Monoclinic AuGaSe2 from first principles

This crystal was modelled from AuInSe2 (C2) by replacing In by Ga.

How was it computed?
The geometry is from PBEsol (Quantum ESPRESSO, 50 Ry cutoff) under symmetry constraints. Single-point runs followed with evGW0@PBEsol (VASP), Hartree-Fock (VASP) and the hybrid HSE06 (VASP).

Computing times, on virtual CPUs of a shared Intel Xeon server
Method | k-points | One run
PBEsol (Quantum ESPRESSO) | 7×7×5 | 1.8 min on 2 CPUs
Hartree-Fock (VASP) | 4×4×3 | not given
HSE06 (VASP) | 4×4×3 | not given
evGW0@PBEsol (VASP) | 4×4×3 | not given
One run is the wall time to compute the 4-atom cell from scratch, at fixed geometry with those k-points, plus any analysis of its bands, orbitals and charges, which differs between methods.

The cell's proportions changed by 37% as it relaxed. The evGW0@PBEsol k-mesh misses a band edge, which was reached by a step of 0.36 eV along the PBEsol bands. The Hartree-Fock k-mesh misses a band edge, which was reached by a step of 0.33 eV along the PBEsol bands. Hartree-Fock is exact exchange with no correlation, and so no screening. Hartree-Fock typically makes a semiconductor's gap 5.9 eV too wide.

What does the calculation predict?
Band gap (eV): PBEsol gives 1.39, evGW0@PBEsol gives 2.27, Hartree-Fock gives 8.20, HSE06 gives 2.28
Formation energy (eV/atom): PBEsol gives −0.279
Volume per atom (Å³): PBEsol gives 23.08
Mean static permittivity: PBEsol gives 13.6
Bulk modulus (GPa): PBEsol gives 39
Harmonic-mean electron mass (m_e): PBEsol gives 0.292
Mean electronic permittivity: PBEsol gives 10.80

In PBEsol the gap is indirect; the valence edge is mainly Se p and Au d. N12 in the program VASP has no result, as it relaxes the parent to another structure. Local-orbital LDA in the program SIESTA has no result, as it relaxes the parent to another structure.

What is known of its stability?
At 0 K, PBEsol finds no imaginary vibration at the zone centre.

Where are the atoms?
The crystal is monoclinic, C2 (No. 5), with a = 4.954 Å, b = 6.010 Å, c = 6.209 Å, β = 92.9°. Its sites are Se 4c (0.176, 0.414, 0.268); Ga 2b (0, 0.713, 1/2); Au 2a (0, 0.000, 0). Ga has 4 Se at 2.42 to 2.49 Å.